Computed properties of Sc3CoAl3Sn2 (P-62m)

This crystal was derived from Sc3CoAl3Ge2 (P-62m) by replacing Ge by Sn.

Method
r2SCAN: meta-GGA DFT (our DFT code), gave the structure
HSE06: hybrid DFT (our DFT code), relaxed for itself
PBEsol: plane-wave DFT (our DFT code), relaxed for itself

Computing times, on virtual CPUs of a shared AMD EPYC server
Method | k-points | One run
r2SCAN (our DFT code) | 6×6×8 | 64 s on 1 CPU
PBEsol (our DFT code) | 6×6×8 | 41 s on 1 CPU
r2SCAN+rVV10 (our DFT code) | 6×6×8 | 40 s on 1 CPU
HSE06 (our DFT code) | 6×6×8 | 68 s on 6 CPUs
HSE12s (our DFT code) | 6×6×8 | 92 s on 6 CPUs
PBEsol+DMFT (w2dynamics) | 10×6×6 | not given
One run is the wall time to compute the 9-atom cell from scratch, at fixed geometry with those k-points, plus any analysis of its bands, orbitals and charges, which differs between methods. DMFT's k-points and times are for primitive cells, which can have fewer atoms, and one run covers its bands and all the iterations of its loop.

The properties listed below are for a state with no moment on Co. The resistivity is only the part that phonons cause in a perfect, ordered crystal, by the Boltzmann equation with harmonic phonons and no thermal expansion. In tests, half of 74 compounds measured 1.1 to 2 times r2SCAN's value, or 1.2 to 2.1 times PBEsol's, in part from their defects. A quarter measured more, carbides often several times as much, and a few about a third less than was computed. The mean over directions is the inverse of the mean conductivity, and is near a polycrystal's value. HSE06 tends to make a metal's bands too wide and its moments too large, so a GGA is often nearer to measurement.

Structure
The crystal is hexagonal (P-62m). Its primitive cell in fractional coordinates:
a, b, c = 6.963, 6.963, 4.063 Å; α, β, γ = 90°, 90°, 120°
Al 0.7792 0 0.5
Al 0.2208 0.2208 0.5
Al 0 0.7792 0.5
Sc 0.3779 0 0
Sc 0.6221 0.6221 0
Sc 0 0.3779 0
Co 0 0 0
Sn 0.3333 0.6667 0.5
Sn 0.6667 0.3333 0.5

Stability
At 0 K, r2SCAN finds no imaginary vibration in a supercell of 108 atoms.

Properties
Formation energy (eV/atom): r2SCAN gives −0.609, HSE06 gives −0.589, PBEsol gives −0.624
Volume per atom (Å³): r2SCAN gives 18.96, HSE06 gives 18.89, PBEsol gives 18.56
Resistivity from phonons at 300 K (mean over directions), in μΩ cm: r2SCAN gives 27.5, PBEsol gives 26.6
Bulk modulus (GPa): PBEsol gives 92

It has no band gap in r2SCAN. It has none in HSE06 or HSE12s either. GAM in the program VASP disagrees on the formation energy, giving −0.306 eV/atom. Dynamical mean-field theory (PBEsol+DMFT in w2dynamics; U = 7.3 eV and J = 0.88 eV on Co d) describes the paramagnet at 600 K. Such results depend on U and J. The paramagnet is a Fermi liquid. It has a mass enhancement of 1.1 and no large unscreened d moment.